Relaxed structures: Pb6SeTe5

One point defect at a time was put into Pb6SeTe5: Te vacancy (site 3 of 3); Pb vacancy (site 1 of 4); Pb vacancy (site 2 of 4). The perfect cell has 24 atoms. Its lattice was held, and the atoms relaxed.

Pb6SeTe5 (Pmmm), relaxed in r2SCAN:
{"group": "Pmmm", "cell": {"a": 4.572, "b": 6.498, "c": 13.729}, "sites": [["Pb", "1d", 0.5, 0, 0.5], ["Pb", "1e", 0, 0.5, 0], ["Pb", "2r", 0, 0.5, 0.3444], ["Pb", "2s", 0.5, 0, 0.1671], ["Se", "1h", 0.5, 0.5, 0.5], ["Te", "1a", 0, 0, 0], ["Te", "2q", 0, 0, 0.3344], ["Te", "2t", 0.5, 0.5, 0.1715]]}

Pb6SeTe5 (Pmmm), relaxed in PBEsol:
{"group": "Pmmm", "cell": {"a": 4.508, "b": 6.408, "c": 13.539}, "sites": [["Pb", "1d", 0.5, 0, 0.5], ["Pb", "1e", 0, 0.5, 0], ["Pb", "2r", 0, 0.5, 0.3444], ["Pb", "2s", 0.5, 0, 0.167], ["Se", "1h", 0.5, 0.5, 0.5], ["Te", "1a", 0, 0, 0], ["Te", "2q", 0, 0, 0.3339], ["Te", "2t", 0.5, 0.5, 0.1717]]}

A neutral Te vacancy (site 3 of 3) in Pb6SeTe5 (Pmmm), 24-atom cell, relaxed in r2SCAN:
23
Lattice="-4.572 6.4978 0 -4.572 -6.4978 0 4.572 0 13.7287" pbc="T T T"
Te -4.575 -0.053 0.011
Te -4.576 6.445 0.011
Te -2.289 -3.265 2.339
Pb -2.289 -0.034 2.338
Te -2.289 3.216 2.314
Pb -6.861 0.032 2.37
Pb -4.412 -3.251 4.605
Te -4.566 -0.018 4.604
Te -0.013 -0.018 4.604
Pb -4.739 3.246 4.605
Se -2.289 -3.311 6.829
Pb -2.289 -6.242 6.897
Pb -2.289 0.12 6.977
Se -2.289 3.139 6.983
Pb 0.193 -3.258 8.969
Pb -0.2 3.24 8.969
Te -4.621 -0.028 9.177
Te 0.043 -0.028 9.177
Pb -2.289 0.137 11.429
Te -2.289 3.173 11.393
Pb 2.283 0.411 11.661
Pb -0.414 -3.494 13.524
Pb 0.407 3.004 13.524

A neutral Te vacancy (site 3 of 3) in Pb6SeTe5 (Pmmm), 24-atom cell, relaxed in PBEsol:
23
Lattice="-4.5084 6.4082 0 -4.5084 -6.4082 0 4.5084 0 13.5392" pbc="T T T"
Te -4.516 -0.113 0.015
Te -4.507 6.295 0.015
Te -2.258 -3.234 2.227
Pb -6.766 0.001 2.305
Pb -2.258 -0.038 2.282
Te -2.258 3.165 2.322
Pb -4.39 -3.223 4.55
Te -4.499 -0.026 4.552
Te -0.016 -0.026 4.552
Pb -4.633 3.185 4.55
Pb -2.258 -6.226 6.8
Se -2.258 -3.242 6.783
Se -2.258 3.145 6.819
Pb -2.258 0.095 6.858
Pb 0.139 -3.222 8.832
Pb -0.145 3.187 8.832
Te -4.559 -0.014 9.082
Te 0.044 -0.014 9.082
Pb -2.258 0.159 11.291
Te -2.258 3.224 11.267
Pb 2.251 0.425 11.438
Pb -0.281 -3.395 13.371
Pb 0.274 3.013 13.371

A neutral Pb vacancy (site 1 of 4) in Pb6SeTe5 (Pmmm), 24-atom cell, relaxed in r2SCAN:
23
Lattice="-4.572 6.4978 0 -4.572 -6.4978 0 4.572 0 13.7287" pbc="T T T"
Te -4.587 -6.466 0
Te -4.587 0.029 0
Pb -4.587 -3.252 0.05
Pb -4.587 3.242 0.147
Te -2.307 -3.247 2.309
Te -2.295 3.25 2.309
Pb -6.87 -0.067 2.395
Pb -2.304 -0.067 2.395
Te -4.587 0.007 4.588
Te -0.015 0.086 4.572
Pb -4.587 3.268 4.766
Pb -2.274 -0.255 6.828
Pb -2.328 6.243 6.828
Se -2.161 -3.121 6.937
Se -2.442 3.377 6.937
Pb -0.015 -3.212 8.963
Pb -0.015 3.27 8.972
Te -4.587 0.073 9.119
Te -0.015 0.088 9.135
Te -2.355 -3.195 11.386
Pb -2.312 -0.023 11.449
Pb 2.282 -0.023 11.449
Te -2.247 3.302 11.386

A neutral Pb vacancy (site 1 of 4) in Pb6SeTe5 (Pmmm), 24-atom cell, relaxed in PBEsol:
23
Lattice="-4.5084 6.4082 0 -4.5084 -6.4082 0 4.5084 0 13.5392" pbc="T T T"
Te -4.523 0.027 0.019
Te -0.015 0.027 0.02
Pb -4.523 3.216 0.171
Te -2.31 -3.201 2.323
Pb -6.777 -0.04 2.338
Pb -2.269 -0.04 2.338
Te -2.228 3.208 2.323
Te -4.523 0.018 4.529
Te -0.015 0.116 4.523
Pb -4.523 3.237 4.662
Pb -2.252 -0.234 6.734
Pb -2.287 6.175 6.734
Se -2.158 -3.121 6.823
Se -2.38 3.287 6.823
Pb -0.015 -3.174 8.843
Pb -0.015 3.223 8.794
Te -4.523 0.044 9.01
Te -0.015 0.064 9.022
Te -2.33 -3.178 11.242
Te -2.208 3.231 11.242
Pb -2.276 -0.012 11.288
Pb 2.246 -0.012 11.288
Pb -0.015 -3.191 13.537

A neutral Pb vacancy (site 2 of 4) in Pb6SeTe5 (Pmmm), 24-atom cell, relaxed in r2SCAN:
23
Lattice="-4.572 6.4978 0 -4.572 -6.4978 0 4.572 0 13.7287" pbc="T T T"
Pb -6.858 0 2.143
Pb -2.286 0 2.272
Te -2.286 -3.247 2.355
Te -2.286 3.247 2.355
Te -4.575 0 4.593
Te 0.003 0 4.593
Pb -4.572 -3.249 4.723
Pb -4.572 3.249 4.723
Se -2.286 -3.267 6.894
Pb 2.286 0 6.888
Se -2.286 3.267 6.894
Pb -2.286 0 6.999
Pb 0 -3.249 9.025
Pb 0 3.249 9.025
Te -4.59 0 9.181
Te 0.018 0 9.181
Te -2.286 -3.213 11.389
Pb -2.286 0 11.416
Te -2.286 3.213 11.389
Pb 0 -3.249 13.655
Te 0.01 0 13.708
Te 4.562 0 13.708
Pb 0 3.249 13.655

A neutral Pb vacancy (site 2 of 4) in Pb6SeTe5 (Pmmm), 24-atom cell, relaxed in PBEsol:
23
Lattice="-4.5084 6.4082 0 -4.5084 -6.4082 0 4.5084 0 13.5392" pbc="T T T"
Pb -6.763 0 2.094
Pb -2.254 0 2.24
Te -2.254 -3.204 2.317
Te -2.254 3.204 2.317
Te -4.512 0 4.515
Te 0.004 0 4.515
Pb -4.508 -3.204 4.676
Pb -4.508 3.204 4.676
Se -2.254 -3.217 6.791
Pb 2.254 0 6.787
Se -2.254 3.217 6.791
Pb -2.254 0 6.908
Pb 0 -3.204 8.917
Pb 0 3.204 8.917
Te -4.554 0 9.074
Te 0.046 0 9.074
Te -2.254 -3.196 11.226
Te -2.254 3.196 11.226
Pb -2.254 0 11.26
Pb 0 -3.204 13.489
Te 0.038 0 13.484
Te 4.47 0 13.484
Pb 0 3.204 13.489
